Relaxed structures from a DFT study of interstitial Ru in GaP (F-43m)

They can include metastable forms and reference structures, such as a clean host or a free molecule. Learned potentials proposed many of the starting structures, and made any amorphous part.

A periodic cell (Ga27P27Ru, charge +2), relaxed in r2SCAN:
55
Lattice="-8.178 0 8.178 0 8.178 8.178 -8.178 8.178 0" pbc="T T T"
Ga -2.7 2.698 0.008
Ga -5.469 5.463 0.005
Ga -8.171 8.177 0.009
Ga -5.441 2.719 2.739
Ga -2.718 5.434 2.746
Ga -8.176 5.463 2.711
Ga -10.869 8.165 2.713
Ga -5.462 8.171 2.718
Ga -8.163 10.865 2.725
P -4.081 4.073 4.1
P -6.8 6.79 4.103
P -9.533 9.522 4.117
Ga -8.165 8.155 5.432
Ga -8.174 2.698 5.48
Ga -5.435 5.435 5.462
Ga -13.645 8.165 5.489
Ga -2.696 8.173 5.484
Ga -10.899 10.898 5.459
Ga -8.159 13.641 5.494
Ga -10.796 5.558 5.562
Ga -5.554 10.787 5.572
P -6.795 4.072 6.824
P -4.075 6.792 6.826
P -12.242 9.523 6.824
P -9.529 12.242 6.829
P -9.479 6.835 6.882
P -6.847 9.462 6.877
Ga -8.166 5.384 8.191
Ga -10.928 8.156 8.195
Ga -5.402 8.155 8.193
Ga -13.635 10.865 8.194
Ga -8.169 10.904 8.189
Ga -10.864 13.641 8.197
P -6.852 6.833 9.505
P -14.99 9.518 9.547
P -9.482 9.462 9.512
P -9.517 14.995 9.542
P -9.532 4.073 9.564
P -12.255 6.789 9.559
P -4.087 9.527 9.557
P -12.24 12.24 9.587
P -6.808 12.243 9.551
Ga -5.539 5.541 10.819
Ga -10.787 10.788 10.803
Ga -8.165 8.155 10.955
P -9.531 6.792 12.282
P -6.801 9.527 12.271
P -12.255 9.565 12.282
P -14.947 12.24 12.296
P -9.572 12.241 12.265
Ru -12.251 12.278 12.286
P -12.256 14.951 12.28
P -9.526 9.524 15.011
P -12.271 12.24 14.966
P -14.994 14.994 15.02

A periodic cell (Ga27P27Ru, charge +4, atomic moments summing to 1.6 μB), relaxed in r2SCAN:
55
Lattice="-8.178 0 8.178 0 8.178 8.178 -8.178 8.178 0" pbc="T T T"
Ga -0.125 0.149 0.103
Ga -2.695 2.735 0.059
Ga -5.481 5.48 0.177
Ga -2.656 0.15 2.638
Ga -0.076 2.712 2.666
Ga -5.453 2.749 2.764
Ga -8.166 5.472 2.761
Ga -2.755 5.45 2.76
Ga -5.47 8.166 2.759
P -4.106 4.096 4.11
P -6.816 6.812 4.111
P -9.536 9.555 4.145
Ga -5.468 0.137 5.466
Ga -8.168 2.749 5.473
Ga -2.76 2.751 5.455
Ga -10.756 5.475 5.456
Ga -5.464 5.455 5.466
Ga -0.174 5.478 5.477
Ga -8.169 8.166 5.458
Ga -2.757 8.169 5.475
Ga -5.46 10.76 5.476
P -6.822 4.094 6.825
P -4.109 6.814 6.82
P -12.257 9.543 6.848
P -9.533 6.841 6.855
P -6.846 9.518 6.852
P -9.572 12.242 6.856
Ga -5.472 2.748 8.167
Ga -8.173 5.452 8.175
Ga -2.758 5.478 8.169
Ga -10.903 8.192 8.205
Ga -5.453 8.17 8.174
Ga -8.191 10.902 8.196
P -6.853 6.844 9.538
P -4.138 9.566 9.533
P -12.253 12.242 9.536
P -9.555 4.13 9.554
P -12.252 6.838 9.575
P -14.965 9.55 9.566
P -9.551 9.552 9.551
P -6.848 12.239 9.578
P -9.555 14.963 9.562
Ga -5.454 5.479 10.754
Ga -8.204 8.198 10.906
Ga -10.908 10.899 10.914
P -9.569 6.842 12.258
P -12.259 9.523 12.263
P -6.845 9.545 12.262
P -14.965 12.241 12.331
P -9.53 12.242 12.256
P -12.222 14.947 12.253
Ru -13.663 13.714 13.623
P -9.574 9.566 14.966
P -12.316 12.272 14.967
P -15.036 14.949 15.062

A periodic cell (Ga27P27Ru), relaxed in r2SCAN:
55
Lattice="-8.178 0 8.178 0 8.178 8.178 -8.178 8.178 0" pbc="T T T"
Ga -5.491 5.468 0.025
Ga -2.683 0.132 2.69
Ga -2.727 5.441 2.725
Ga -5.459 8.145 2.71
P -4.092 4.077 4.093
P -6.821 6.797 4.087
P -9.501 9.576 4.109
Ga -10.885 5.462 5.426
Ga -5.451 0.051 5.457
Ga -5.454 5.445 5.454
Ga -0.028 5.462 5.489
Ga -8.2 8.143 5.452
Ga -2.706 8.143 5.459
Ga -5.454 10.738 5.454
Ga -10.904 10.905 5.456
P -6.814 4.076 6.816
P -9.551 6.788 6.824
P -4.084 6.795 6.823
P -12.267 9.529 6.817
P -6.84 9.466 6.844
P -9.548 12.239 6.83
Ga -8.223 0.132 8.225
Ga -8.181 5.439 8.182
Ga -5.449 8.141 8.201
Ga -10.911 8.16 8.176
Ga -13.627 10.905 8.181
Ga -8.18 10.877 8.181
Ga -10.896 13.626 8.189
P -9.545 4.08 9.542
P -12.267 6.789 9.536
P -9.541 9.516 9.544
P -4.105 9.571 9.509
P -12.254 12.239 9.539
P -6.827 12.241 9.548
P -9.542 15.007 9.546
P -6.82 6.786 9.554
P -14.978 9.575 9.58
Ga -8.142 2.799 10.941
Ga -8.175 8.158 10.912
Ga -10.903 10.877 10.907
Ga -5.457 10.904 10.905
Ga -13.593 13.643 10.882
Ga -8.187 13.625 10.899
P -12.124 14.972 12.128
P -12.242 9.467 12.246
P -9.533 6.786 12.266
P -6.814 9.527 12.27
P -14.912 12.241 12.349
P -9.538 12.242 12.261
Ga -8.18 10.903 13.627
Ru -13.632 13.954 13.633
P -12.355 12.243 14.914
P -9.579 9.575 14.981
P -15.142 14.973 15.136
Ga -10.947 10.971 16.321

A periodic cell (Ga27P27Ru, atomic moments summing to 1.7 μB), relaxed in r2SCAN:
55
Lattice="-8.178 0 8.178 0 8.178 8.178 -8.178 8.178 0" pbc="T T T"
Ga -2.724 5.45 2.726
Ga -10.897 8.177 2.722
Ga -5.457 8.18 2.723
Ga -8.17 10.903 2.737
P -4.088 4.084 4.091
P -6.813 6.81 4.091
P -9.541 9.536 4.096
Ga -8.178 8.171 5.435
Ga -5.455 5.449 5.454
Ga -10.838 5.532 5.522
Ga -13.635 8.178 5.46
Ga -2.724 8.18 5.457
Ga -5.523 10.828 5.53
Ga -10.9 10.904 5.455
Ga -8.174 13.631 5.46
P -6.814 4.08 6.815
P -4.089 6.808 6.814
P -12.261 9.537 6.815
P -6.838 9.499 6.848
P -9.537 12.26 6.821
P -9.507 6.835 6.853
Ga -8.179 0.008 8.178
Ga -8.178 5.416 8.183
Ga -10.925 8.172 8.182
Ga -5.426 8.171 8.183
Ga -13.628 10.899 8.18
Ga -8.178 10.912 8.181
Ga -2.729 10.901 8.177
Ga -10.897 13.634 8.18
Ga -5.459 13.634 8.177
P -9.541 4.077 9.548
P -12.267 6.809 9.546
P -6.847 6.837 9.511
P -14.995 9.541 9.542
P -9.514 9.502 9.52
P -4.091 9.54 9.549
P -12.264 12.271 9.528
P -6.818 12.262 9.54
P -9.535 14.996 9.537
Ga -5.516 5.532 10.835
Ga -10.838 10.832 10.831
Ga -8.178 8.171 10.93
Ga -5.457 10.905 10.904
Ga -8.181 13.633 10.899
P -9.542 6.808 12.271
P -12.269 9.523 12.268
P -6.814 9.538 12.268
P -14.996 12.272 12.275
Ru -12.275 12.285 12.271
P -9.536 12.273 12.262
P -12.266 15.011 12.27
Ga -8.184 10.906 13.624
P -9.54 9.543 14.993
P -12.271 12.271 15.008
P -14.998 14.996 15

A periodic cell (Ga27P27Ru, charge -2), relaxed in r2SCAN:
55
Lattice="-8.178 0 8.178 0 8.178 8.178 -8.178 8.178 0" pbc="T T T"
Ga -8.179 10.863 2.71
P -4.074 4.079 4.079
P -6.809 6.813 4.083
P -9.533 9.519 4.089
Ga -5.443 5.447 5.446
Ga -13.619 8.173 5.45
Ga -8.173 8.173 5.468
Ga -10.884 10.89 5.45
P -6.813 4.083 6.816
P -9.553 6.786 6.787
P -4.08 6.816 6.813
P -12.257 9.538 6.818
P -6.792 9.552 6.792
P -9.519 12.26 6.81
Ga -8.183 5.461 8.185
Ga -10.896 8.155 8.162
Ga -5.463 8.181 8.177
Ga -13.615 10.9 8.185
Ga -8.165 10.887 8.167
Ga -2.705 10.873 8.179
Ga -10.895 13.61 8.168
P -9.528 4.056 9.535
P -12.264 6.799 9.526
P -14.978 9.52 9.53
P -9.529 9.515 9.534
P -4.074 9.521 9.536
P -12.253 12.264 9.546
P -6.809 12.255 9.528
P -9.523 14.962 9.529
P -6.787 6.793 9.551
Ga -10.878 5.451 10.886
Ga -13.603 8.172 10.896
Ga -8.159 8.157 10.902
Ga -10.895 10.886 10.897
Ga -5.445 10.886 10.888
Ga -13.594 13.602 10.933
Ga -8.168 13.606 10.901
Ga -10.876 16.343 10.881
P -15.077 12.241 12.183
P -12.243 15.104 12.224
P -9.516 6.798 12.276
P -12.266 9.54 12.268
P -6.811 9.536 12.265
P -9.549 12.266 12.259
Ru -13.52 13.448 13.532
Ga -10.893 8.175 13.606
Ga -13.615 10.938 13.609
Ga -8.183 10.901 13.614
Ga -16.303 13.602 13.629
Ga -10.948 13.606 13.596
P -9.528 9.525 14.982
P -14.996 15.034 15.011
P -12.2 12.233 15.081
Ga -13.621 13.599 16.321
Ga -16.347 16.34 16.345

A periodic cell (Ga27P27Ru, charge -1, atomic moments summing to 0.8 μB), relaxed in r2SCAN:
55
Lattice="-8.178 0 8.178 0 8.178 8.178 -8.178 8.178 0" pbc="T T T"
Ga -0.049 0.091 0.04
Ga -2.69 0.091 2.682
Ga -2.726 5.445 2.727
Ga -5.454 8.156 2.707
P -4.093 4.077 4.096
P -6.823 6.805 4.085
P -9.514 9.562 4.096
Ga -5.454 5.451 5.454
Ga -13.622 8.177 5.464
Ga -8.201 8.153 5.456
Ga -2.705 8.152 5.451
Ga -5.458 10.788 5.451
Ga -10.896 10.9 5.46
Ga -8.152 13.634 5.492
P -6.813 4.077 6.815
P -9.558 6.789 6.818
P -4.081 6.801 6.824
P -12.269 9.534 6.815
P -6.838 9.484 6.84
P -9.534 12.254 6.826
Ga -8.181 5.445 8.181
Ga -5.457 8.148 8.2
Ga -10.912 8.167 8.175
Ga -13.625 10.9 8.188
Ga -8.181 10.885 8.185
Ga -10.892 13.623 8.192
Ga -5.491 13.654 8.166
P -9.546 4.079 9.54
P -12.268 6.79 9.531
P -9.537 9.516 9.549
P -4.1 9.564 9.511
P -12.257 12.253 9.549
P -6.821 12.256 9.54
P -9.541 15.004 9.546
P -6.813 6.782 9.563
P -14.992 9.563 9.57
Ga -8.159 2.773 10.927
Ga -8.168 8.159 10.921
Ga -10.901 10.884 10.905
Ga -5.461 10.898 10.902
Ga -13.593 13.633 10.928
Ga -8.19 13.624 10.897
P -12.161 15.05 12.148
P -12.247 9.485 12.248
P -9.523 6.78 12.276
P -6.807 9.527 12.281
P -14.954 12.218 12.303
P -9.548 12.257 12.266
Ga -8.186 10.898 13.625
Ga -10.926 13.652 13.596
Ru -13.617 13.845 13.648
P -12.325 12.225 14.945
P -9.577 9.569 14.99
P -15.112 15.052 15.108
Ga -10.941 10.955 16.33

A periodic cell (Ga27P27Ru, charge +1, atomic moments summing to 0.9 μB), relaxed in r2SCAN:
55
Lattice="-8.178 0 8.178 0 8.178 8.178 -8.178 8.178 0" pbc="T T T"
Ga -2.684 0.058 2.72
Ga -5.453 2.73 2.732
Ga -2.703 5.42 2.74
Ga -5.463 8.097 2.722
P -4.084 4.074 4.102
P -6.835 6.759 4.103
P -9.501 9.565 4.113
Ga -8.171 8.157 5.434
Ga -5.467 0.059 5.489
Ga -5.454 5.426 5.47
Ga -10.867 5.598 5.524
Ga -2.697 8.101 5.48
Ga -5.489 10.73 5.536
Ga -10.887 10.913 5.467
P -6.816 4.057 6.824
P -4.082 6.764 6.846
P -12.24 9.555 6.843
P -9.512 12.256 6.832
P -9.493 6.826 6.866
P -6.835 9.464 6.866
Ga -8.163 5.399 8.193
Ga -16.348 8.181 8.185
Ga -10.926 8.152 8.187
Ga -5.405 8.156 8.197
Ga -13.627 10.888 8.214
Ga -8.169 10.895 8.189
Ga -10.868 13.623 8.216
Ga -5.463 13.625 8.167
P -12.247 6.762 9.542
P -6.835 6.829 9.521
P -9.495 9.463 9.519
P -4.086 9.554 9.543
P -6.823 12.255 9.547
P -9.534 15.015 9.548
P -9.516 4.06 9.559
P -14.965 9.499 9.555
P -12.236 12.243 9.599
Ga -10.849 10.728 10.844
Ga -5.465 5.595 10.859
Ga -16.285 10.89 10.908
Ga -8.224 13.62 10.893
Ga -8.161 8.156 10.951
P -9.501 6.761 12.281
P -12.259 9.423 12.28
P -6.831 9.563 12.275
P -14.894 12.238 12.303
P -9.621 12.241 12.254
Ru -12.256 12.27 12.283
P -12.256 15.094 12.281
Ga -8.23 10.895 13.647
Ga -16.291 13.62 13.662
P -9.551 9.505 15.001
P -12.276 12.243 14.962
P -14.977 15.013 15.01
Ga -10.885 10.893 16.346

A periodic cell (Ga27P27Ru, charge +3, atomic moments summing to 0.8 μB), relaxed in r2SCAN:
55
Lattice="-8.178 0 8.178 0 8.178 8.178 -8.178 8.178 0" pbc="T T T"
Ga -2.749 2.765 0.015
Ga -0.104 0.194 0.097
Ga -5.481 5.442 0.122
Ga -2.654 0.193 2.649
Ga -8.188 5.467 2.744
Ga -2.748 5.45 2.745
Ga -5.474 8.138 2.743
Ga -5.464 2.759 2.754
P -4.104 4.099 4.104
P -6.833 6.801 4.104
P -9.515 9.585 4.155
Ga -10.807 5.439 5.447
Ga -5.483 0.18 5.456
Ga -8.181 2.754 5.472
Ga -2.755 2.762 5.464
Ga -5.461 5.46 5.461
Ga -0.118 5.465 5.482
Ga -8.192 8.141 5.465
Ga -2.731 8.136 5.481
Ga -5.446 10.663 5.484
P -6.82 4.099 6.818
P -9.557 6.806 6.84
P -4.099 6.799 6.834
P -12.261 9.556 6.847
P -6.854 9.461 6.869
P -9.557 12.245 6.861
Ga -5.469 2.758 8.174
Ga -8.177 5.449 8.176
Ga -2.739 5.473 8.191
Ga -5.453 8.137 8.203
Ga -10.914 8.172 8.191
Ga -8.19 10.876 8.197
P -9.56 4.117 9.543
P -4.145 9.582 9.525
P -12.248 12.241 9.547
P -12.269 6.812 9.551
P -6.842 6.809 9.562
P -9.56 9.528 9.55
P -14.957 9.582 9.594
P -6.859 12.239 9.569
P -9.55 15.006 9.556
Ga -5.442 5.463 10.809
Ga -8.219 2.761 10.887
Ga -8.198 8.18 10.907
Ga -10.915 10.874 10.921
P -9.537 12.236 12.248
P -12.155 14.986 12.209
P -9.548 6.812 12.264
P -12.241 9.457 12.254
P -6.858 9.564 12.251
P -14.863 12.233 12.427
Ru -13.689 13.944 13.586
P -12.397 12.276 14.885
P -9.593 9.585 14.968
P -15.073 14.986 15.124

A periodic cell (Ga27P27Ru, charge +3, atomic moments summing to 2.4 μB), relaxed in r2SCAN:
55
Lattice="-8.178 0 8.178 0 8.178 8.178 -8.178 8.178 0" pbc="T T T"
Ga -2.711 2.744 0.044
Ga -0.096 0.144 0.087
Ga -5.485 5.477 0.143
Ga -2.666 0.14 2.656
Ga -0.055 2.741 2.693
Ga -5.458 2.746 2.752
Ga -8.176 5.468 2.755
Ga -2.753 5.451 2.755
Ga -5.471 8.169 2.755
P -4.108 4.089 4.109
P -6.824 6.813 4.11
P -9.534 9.56 4.13
Ga -10.791 5.47 5.449
Ga -5.47 0.115 5.465
Ga -8.176 2.743 5.473
Ga -2.751 2.747 5.457
Ga -5.465 5.458 5.464
Ga -0.137 5.487 5.491
Ga -8.178 8.173 5.46
Ga -2.753 8.17 5.474
Ga -5.461 10.787 5.469
P -6.821 4.09 6.822
P -9.536 6.83 6.847
P -4.106 6.809 6.826
P -12.266 9.54 6.842
P -6.843 9.524 6.847
P -9.566 12.243 6.85
Ga -5.475 2.744 8.177
Ga -8.176 5.451 8.179
Ga -2.749 5.47 8.178
Ga -10.908 8.184 8.196
Ga -5.455 8.174 8.177
Ga -8.194 10.897 8.197
P -6.84 6.832 9.539
P -4.128 9.564 9.534
P -12.259 12.242 9.54
P -9.558 4.122 9.552
P -12.259 6.833 9.571
P -9.553 9.539 9.554
P -14.977 9.557 9.576
P -6.848 12.242 9.572
P -9.55 14.972 9.556
Ga -5.435 5.486 10.793
Ga -8.196 8.185 10.908
Ga -10.909 10.898 10.913
P -12.201 14.975 12.232
P -9.567 6.834 12.264
P -12.261 9.523 12.264
P -6.841 9.541 12.265
P -14.983 12.236 12.307
P -9.535 12.242 12.261
Ru -13.665 13.726 13.624
P -9.577 9.564 14.977
P -12.302 12.259 14.988
P -15.06 14.975 15.085

A periodic cell (Ga27P27Ru, charge -1, atomic moments summing to 0.8 μB), relaxed in r2SCAN:
55
Lattice="-8.178 0 8.178 0 8.178 8.178 -8.178 8.178 0" pbc="T T T"
Ga -8.162 10.85 2.687
P -4.096 4.067 4.047
P -6.907 6.793 4.083
P -9.552 9.515 4.054
Ru -5.256 8.069 5.183
Ga -2.736 2.707 5.402
Ga -5.456 5.418 5.39
Ga -8.238 8.137 5.445
Ga -5.429 10.786 5.39
P -6.817 4.052 6.769
P -9.57 6.755 6.798
P -4.15 6.813 6.841
P -12.265 9.509 6.771
P -6.854 9.499 6.816
P -9.552 12.255 6.759
Ga -5.455 2.697 8.135
Ga -8.183 5.402 8.139
Ga -2.726 5.475 8.095
Ga -10.905 8.143 8.137
Ga -8.169 10.906 8.107
Ga -5.491 8.144 8.206
P -12.261 12.279 9.448
P -9.537 4.024 9.497
P -12.252 6.764 9.48
P -6.848 6.756 9.533
P -14.963 9.49 9.508
P -9.513 9.514 9.463
P -4.094 9.519 9.512
P -6.809 12.249 9.493
P -9.542 14.978 9.48
Ga -10.807 10.988 10.752
Ga -8.156 13.65 10.831
Ga -10.899 5.409 10.852
Ga -8.189 8.15 10.862
Ga -2.725 8.149 10.86
Ga -13.51 8.167 10.85
Ga -5.453 10.886 10.863
Ga -13.634 13.576 10.866
P -12.13 9.68 12.093
P -9.53 6.768 12.207
P -6.816 9.511 12.221
P -14.976 12.195 12.241
P -9.496 12.277 12.209
P -12.265 14.948 12.221
Ga -10.901 8.174 13.472
Ga -8.169 5.407 13.57
Ga -5.448 8.144 13.58
Ga -8.184 10.876 13.584
Ga -10.908 13.577 13.585
P -9.551 9.49 14.922
P -12.278 12.195 14.932
P -14.988 14.953 14.941
Ga -8.168 8.163 16.302
Ga -10.906 10.853 16.3
Ga -13.617 13.583 16.294

A periodic cell (Ga27P27Ru, charge -1, atomic moments summing to 0.8 μB), relaxed in r2SCAN:
55
Lattice="-8.178 0 8.178 0 8.178 8.178 -8.178 8.178 0" pbc="T T T"
Ga -0.011 2.712 2.712
Ga -2.733 5.452 2.719
Ga -5.469 8.154 2.703
Ga -2.82 0.063 2.765
P -4.115 4.087 4.065
P -6.844 6.787 4.052
P -9.562 9.548 4.09
Ga -2.775 2.731 5.424
Ga -5.464 5.462 5.436
Ga -8.189 8.164 5.422
Ga -2.724 8.159 5.448
Ga -5.458 10.882 5.431
P -9.514 12.2 6.673
P -6.827 4.08 6.798
P -9.559 6.808 6.795
P -4.07 6.782 6.818
P -12.283 9.539 6.801
P -6.818 9.51 6.79
Ga -5.462 2.721 8.168
Ga -8.192 5.448 8.16
Ga -10.914 8.182 8.162
Ga -5.455 8.155 8.15
Ga -0.011 8.167 8.179
Ga -8.212 10.851 8.156
Ga -2.732 10.889 8.161
Ga -10.905 13.618 8.246
Ru -8.422 13.443 8.328
P -9.551 4.08 9.528
P -12.261 6.813 9.521
P -6.826 6.806 9.529
P -14.994 9.533 9.525
P -9.555 9.524 9.53
P -4.134 9.556 9.517
P -12.283 12.251 9.539
P -6.746 12.254 9.46
P -9.61 15.161 9.604
Ga -5.461 5.438 10.886
Ga -8.191 8.177 10.891
Ga -10.918 10.888 10.892
Ga -5.485 10.93 10.879
Ga -8.27 13.637 10.864
P -6.827 9.55 12.241
P -14.979 12.244 12.234
P -9.559 12.261 12.246
P -9.536 6.809 12.255
P -12.277 9.506 12.254
P -12.302 14.982 12.267
Ga -8.161 5.429 13.587
Ga -5.484 8.189 13.619
Ga -8.197 10.9 13.608
Ga -10.914 13.62 13.603
P -9.538 9.528 14.979
P -12.253 12.242 14.952
P -14.981 14.999 14.965
Ga -13.585 13.623 16.312

A periodic cell (Ga27P27Ru, charge -2), relaxed in r2SCAN:
55
Lattice="-8.178 0 8.178 0 8.178 8.178 -8.178 8.178 0" pbc="T T T"
Ga -5.499 8.144 2.718
P -4.091 4.112 4.058
P -6.853 6.772 4.08
P -9.547 9.543 4.072
Ga -2.745 2.743 5.431
Ga -5.468 5.433 5.44
Ga -8.186 8.161 5.432
Ga -2.747 8.15 5.478
P -6.825 4.061 6.807
P -9.538 6.806 6.797
P -4.113 6.776 6.827
P -12.25 9.528 6.802
P -6.784 9.522 6.755
P -9.531 12.276 6.77
Ga -8.114 10.94 8.077
Ga -10.903 2.736 8.171
Ga -13.62 5.462 8.167
Ga -8.179 5.452 8.169
Ga -10.841 8.186 8.169
Ga -5.464 8.165 8.162
Ga -0.003 8.167 8.164
Ga -13.619 10.883 8.167
Ga -10.918 13.578 8.168
P -9.422 9.683 9.41
P -9.566 4.117 9.535
P -12.356 6.847 9.488
P -6.812 6.81 9.53
P -15.012 9.544 9.531
P -4.098 9.537 9.527
P -6.802 12.269 9.511
P -9.553 14.963 9.524
P -12.255 12.214 9.558
Ru -10.709 8.158 10.691
Ga -8.191 8.188 10.838
Ga -8.196 2.746 10.874
Ga -5.453 5.429 10.875
Ga -10.916 5.533 10.876
Ga -2.73 8.17 10.887
Ga -10.874 10.793 10.867
Ga -5.462 10.91 10.898
Ga -8.201 13.577 10.887
P -6.819 9.522 12.241
P -9.572 12.217 12.245
P -9.541 6.841 12.328
P -12.315 9.496 12.286
P -15.002 12.268 12.25
P -12.27 14.979 12.252
Ga -8.193 5.479 13.586
Ga -5.457 8.183 13.624
Ga -13.604 10.902 13.578
Ga -8.188 10.88 13.606
Ga -10.893 13.614 13.615
P -9.552 9.538 14.994
P -12.269 12.264 14.976
P -14.998 14.978 14.977

A periodic cell (Ga27P27Ru, charge -2), relaxed in r2SCAN:
55
Lattice="-8.178 0 8.178 0 8.178 8.178 -8.178 8.178 0" pbc="T T T"
Ga -0.025 0.014 0.019
Ga -2.72 0.01 2.719
Ga -0.006 2.721 2.723
P -4.084 4.084 4.09
P -6.819 6.814 4.088
P -9.538 9.54 4.088
Ga -5.453 5.451 5.453
Ga -8.183 8.184 5.461
Ga -10.895 10.896 5.46
P -6.817 4.083 6.819
P -9.553 6.806 6.803
P -4.086 6.814 6.82
P -12.267 9.529 6.813
P -6.809 9.549 6.81
P -9.529 12.269 6.816
Ga -8.188 5.459 8.185
Ga -10.907 8.169 8.179
Ga -5.459 8.187 8.183
Ga -13.628 10.89 8.186
Ga -8.176 10.902 8.179
Ga -2.731 10.908 8.176
Ga -10.897 13.623 8.183
P -9.542 4.072 9.541
P -12.275 6.807 9.541
P -6.806 6.808 9.548
P -15.002 9.538 9.548
P -9.537 9.53 9.546
P -4.082 9.544 9.539
P -12.263 12.262 9.544
P -6.816 12.266 9.54
P -9.546 14.987 9.547
Ga -10.892 5.46 10.901
Ga -13.624 8.185 10.902
Ga -8.172 8.167 10.915
Ga -10.906 10.899 10.907
Ga -5.457 10.895 10.9
Ga -13.613 13.617 10.934
Ga -8.186 13.622 10.901
P -15.042 12.24 12.191
P -12.228 15.066 12.207
P -9.526 6.801 12.288
P -12.274 9.55 12.277
P -6.806 9.527 12.278
P -9.549 12.266 12.27
Ga -10.899 8.184 13.624
Ga -8.186 10.893 13.628
Ga -13.635 10.955 13.63
Ga -10.952 13.624 13.613
Ga -13.63 16.315 13.643
Ga -16.303 13.618 13.657
Ru -13.663 13.596 13.658
P -9.551 9.544 15.003
P -12.222 12.249 15.049
P -15.046 15.09 15.065
Ga -13.652 13.628 16.327

A periodic cell (Ga64P64Ru, charge +2), relaxed in r2SCAN:
129
Lattice="-10.904 0 10.904 0 10.904 10.904 -10.904 10.904 0" pbc="T T T"
Ga -0.015 0.02 0.014
Ga -2.716 2.721 0.011
Ga -2.712 0.02 2.711
Ga -5.445 2.732 2.725
Ga -0.012 2.721 2.714
Ga -2.727 5.449 2.726
Ga -8.176 5.459 2.731
Ga -10.904 8.191 2.727
Ga -5.455 8.18 2.733
Ga -8.187 10.909 2.727
P -4.089 4.092 4.088
P -6.816 6.819 4.092
P -9.541 9.545 4.089
P -12.266 12.272 4.09
Ga -2.726 2.732 5.444
Ga -10.903 10.908 5.443
Ga -8.176 2.737 5.454
Ga -10.9 5.46 5.454
Ga -5.451 5.455 5.45
Ga -8.18 8.183 5.451
Ga -2.733 8.18 5.455
Ga -5.455 10.904 5.454
P -6.815 4.097 6.815
P -9.538 6.818 6.815
P -4.093 6.819 6.815
P -12.268 9.538 6.814
P -6.816 9.543 6.814
P -15.001 12.271 6.815
P -9.534 12.273 6.813
P -12.266 15.005 6.814
Ga -10.905 2.732 8.185
Ga -5.455 2.738 8.175
Ga -8.18 5.455 8.179
Ga -2.732 5.459 8.175
Ga -10.898 8.18 8.175
Ga -5.452 8.183 8.178
Ga -13.606 10.934 8.156
Ga -8.176 10.903 8.175
Ga -2.728 10.909 8.186
Ga -10.929 13.61 8.155
Ga -16.243 8.303 8.292
Ga -8.297 16.247 8.295
P -9.542 4.092 9.541
P -12.268 6.818 9.533
P -6.815 6.819 9.537
P -9.541 9.546 9.54
P -4.089 9.545 9.541
P -17.72 12.271 9.533
P -12.268 12.272 9.547
P -6.813 12.272 9.533
P -14.995 15 9.54
P -12.265 17.724 9.534
P -14.923 9.611 9.611
P -9.61 14.925 9.61
Ga -8.186 2.732 10.904
Ga -10.904 5.449 10.903
Ga -5.455 5.46 10.899
Ga -13.605 8.157 10.93
Ga -8.176 8.18 10.896
Ga -2.727 8.191 10.903
Ga -16.379 10.934 10.929
Ga -10.901 10.905 10.9
Ga -5.444 10.908 10.902
Ga -13.636 13.64 10.899
Ga -8.155 13.61 10.928
Ga -10.928 16.38 10.928
P -12.267 4.094 12.266
P -15 6.818 12.267
P -9.534 6.818 12.266
P -17.721 9.538 12.267
P -6.814 9.538 12.267
P -12.268 9.551 12.267
P -20.444 12.272 12.268
P -14.988 12.272 12.266
P -9.547 12.273 12.267
P -4.09 12.272 12.266
P -17.72 15.005 12.269
P -12.268 14.991 12.267
P -6.815 15.006 12.266
P -15.001 17.724 12.27
P -9.534 17.724 12.264
P -12.267 20.448 12.267
Ga -10.93 8.158 13.604
Ga -13.635 10.905 13.634
Ga -8.156 10.934 13.604
Ga -16.379 13.61 13.605
Ga -10.9 13.64 13.634
Ga -19.098 16.347 13.641
Ga -13.607 16.379 13.606
Ga -16.337 19.109 13.641
P -9.611 9.611 14.923
P -14.925 14.925 14.925
P -12.268 6.818 15
P -14.994 9.546 14.994
P -17.722 12.274 15.001
P -12.268 12.273 14.988
P -6.816 12.271 14.999
P -20.46 14.988 14.979
P -9.541 14.999 14.994
P -17.71 17.72 15.043
P -12.271 17.725 15
P -14.979 20.469 14.977
Ga -8.293 8.3 16.242
Ga -16.24 16.247 16.238
Ga -5.435 10.901 16.337
Ga -19.102 13.649 16.337
Ga -21.798 16.347 16.34
Ga -13.643 19.11 16.335
Ga -10.93 10.934 16.378
Ga -13.607 13.611 16.379
P -12.267 9.538 17.721
P -15.002 12.273 17.721
P -9.534 12.271 17.719
P -17.72 15.049 17.72
P -12.269 15.006 17.72
P -20.396 17.72 17.728
Ru -17.719 17.739 17.72
P -15.045 17.721 17.71
P -17.718 20.401 17.72
Ga -8.197 10.901 19.099
Ga -16.339 13.649 19.1
Ga -13.643 16.348 19.096
Ga -21.798 19.109 19.102
P -12.269 12.273 20.444
P -17.729 17.72 20.395
P -14.98 14.989 20.459
P -20.46 20.468 20.459
Ga -16.341 16.348 21.797
Ga -19.103 19.11 21.796
